Relaxed structures: FeSbS4

Shear strain was applied to FeSbS4 between [010] and [001]. The strain is the decrease of the right angle between them, in hundredths of a radian. Indices refer to the conventional cell of the ordered crystal (Cm). Only the atoms relaxed in the strained cells.

FeSbS4 (Cm), +2.25% shear strain between [010] and [001], spin-polarized, relaxed in PBE+D3(BJ) (VASP):
12
Lattice="3.4726 0.0391 0 -0.0004 -0.0381 6.1159 -0.1208 -10.7414 -0.0024" pbc="T T T"
S 3.395 -5.026 0.04
S 1.691 -8.311 1.019
Fe 1.707 -1.353 0.998
S -0.019 -2.505 2.038
Sb -0.059 -6.711 2.058
S 1.695 -0.222 3.016
S 1.659 -5.064 3.098
S -0.046 -8.35 4.077
Fe 3.442 -1.353 4.056
Sb 1.677 -6.71 5.116
S 1.717 -2.505 5.096
S 3.431 -0.221 6.073

FeSbS4 (Cm), +4.5% shear strain between [010] and [001], spin-polarized, relaxed in PBE+D3(BJ) (VASP):
12
Lattice="3.4726 0.0781 0 -0.0009 -0.0381 6.1159 -0.2416 -10.7414 -0.0024" pbc="T T T"
S 3.347 -4.983 0.062
S 1.674 -8.288 1.043
Fe 1.647 -1.336 0.974
S 3.405 -2.429 2.016
Sb -0.089 -6.706 2.081
S 1.625 -0.209 2.992
S 1.61 -5.041 3.12
Fe 3.384 -1.317 4.033
S -0.063 -8.346 4.1
Sb 1.647 -6.687 5.139
S 1.669 -2.487 5.074
S 3.36 -0.188 6.05

FeSbS4 (Cm), +6.75% shear strain between [010] and [001], spin-polarized, relaxed in PBE+D3(BJ) (VASP):
12
Lattice="3.4726 0.1172 0 -0.0013 -0.0381 6.1159 -0.3624 -10.7414 -0.0024" pbc="T T T"
S 3.286 -4.942 0.091
Fe 1.6 -1.318 0.945
S 1.647 -8.266 1.074
S 3.37 -2.391 1.986
Sb -0.131 -6.704 2.112
S 1.564 -0.195 2.961
S 1.55 -5.02 3.149
Fe 3.335 -1.278 4.002
S -0.09 -8.344 4.132
S 1.633 -2.467 5.044
Sb 1.604 -6.664 5.17
S 3.3 -0.156 6.019
